Relaxed structures: Cd3ZnSSe3

In Cd3ZnSSe3, every Cd atom was replaced by Be, Mg, Hg or Pb. Each began in the structure of Cd3ZnSSe3, and the atoms and the lattice relaxed within its symmetry.

Mg3ZnSSe3 (R3m), relaxed in PBE:
{"group": "R3m", "cell": {"a": 8.292, "c": 10.118}, "sites": [["Mg", "9b", 0.1713, 0.3427, 0.3358], ["S", "3a", 0, 0, 0.7561], ["Se", "9b", 0.0076, 0.5038, 0.7474], ["Zn", "3a", 0, 0, 0.9942]]}

Hg3ZnSSe3 (R3m), held on the lattice of Cd3ZnSSe3, relaxed in PBE:
{"group": "R3m", "cell": {"a": 8.511, "c": 10.376}, "sites": [["Hg", "9b", 0.1683, 0.3367, 0.3384], ["S", "3a", 0, 0, 0.7608], ["Se", "9b", 0.0214, 0.5107, 0.7455], ["Zn", "3a", 0, 0, 0.9874]]}
